Orthorhombic CoRuCrO4 from first principles

The starting structure is that of NiCr2O4 (Ima2), with Ni replaced by Co, and the Cr on one of its sites replaced by Ru.

Method
VASP relaxed the atoms and the lattice in PBE+U, with PBE PAW potentials (O, Cr_pv, Co, Ru_pv), a 520 eV cutoff, Gaussian smearing of 0.05 eV, U = 3.7 eV on Cr d, U = 3.32 eV on Co d and 5×5×5 k-points along the computed cell's own vectors. r2SCAN was run once at that geometry, with no U, from the same starting spins. Its potential for Cr has the 3p shell in the core. The spins are collinear and spin–orbit coupling is left out, so no moment has an orbital part. An atom's moment is the part within a sphere round it, so the atoms' moments needn't add up to the cell's. In a test, such moments on V to Ni lay typically 0.2 to 0.4 μB from measured ordered moments. In a test, a search of spin orders like the one below ended with antiparallel spins for three in four known antiferromagnets, and with parallel ones for seven in eight ferromagnets.

Computing times, on virtual CPUs of a shared Intel Xeon server
Method | k-points | Work | Runs | Total CPU time
PBE+U (VASP) | 5×5×5 | 1 cell of 14 atoms, relaxed | 9 | 2.6 h
r2SCAN (VASP) | 5×5×5 | 1 cell of 14 atoms, fixed geometry | 1 | 29 min
A total includes any relaxation, mostly from another method's geometry, and further runs for band edges, spin states, other properties or references, whose cells and meshes can differ.

A machine-learned potential finds that the relaxed structure, once disturbed, distorts and gains about 6 meV per atom or more. In a metal, r2SCAN tends to overstate moments. The PBE+U formation energy is against the pure elements, each relaxed by the same method but with no U on Cr or Co. It includes the fitted corrections of Wang et al. (2021) that the Materials Project uses: −0.687 eV for each O, −1.999 eV for each Cr and −1.638 eV for each Co. In a test on known compounds, such values lay typically 0.05 eV per atom from measured enthalpies, and over 0.18 in one case of ten. It doesn't show whether the crystal is stable against other compounds.

Structure
The crystal is orthorhombic, Imma (No. 74), with a = 5.673 Å, b = 6.118 Å, c = 8.803 Å. These and the sites are of the conventional cell, and the computed one has 14 atoms.

Element | Site | Position | Spin moment in PBE+U (μB) | Spin moment in r2SCAN (μB)
O | 8h | 0, 0.0043, 0.2695 | −0.04 | −0.04
O | 8i | 0.2680, 1/4, 0.0129 | −0.05 | −0.05
Cr | 4b | 0, 0, 1/2 | 2.92 | 2.84
Co | 4e | 0, 3/4, 0.1282 | −2.63 | −2.56
Ru | 4c | 1/4, 1/4, 1/4 | 0.29 | 0.30

Results
Property | Method and value
Net spin moment of the 14-atom cell | PBE+U gives 0.80 μB, r2SCAN gives 0.80 μB
Formation energy | PBE+U gives −1.664 eV/atom
Volume | PBE+U gives 10.91 Å³ per atom

In PBE+U the state given has antiparallel spins that don't cancel, and no gap or one of under 0.1 eV. Its spins started with sizes of 4 μB on Cr and 4 μB on Co. The crystal was first relaxed from a start with parallel spins, and two other patterns of signs were then tried at that geometry. The lower lay 17 meV per atom of Co or Cr below the first state, so it was relaxed in its turn and is the one given. The first had parallel spins, with a net moment of 11.20 μB for this cell. An order that wasn't tried may lie lower. The relaxation kept the symmetry of the atoms and their starting spins. Any distortions of under 0.02 Å were then averaged out. The crystal started in the space group Ima2 and ended in Imma. That change may belong to this one state at 0 K, and need not be seen in a sample.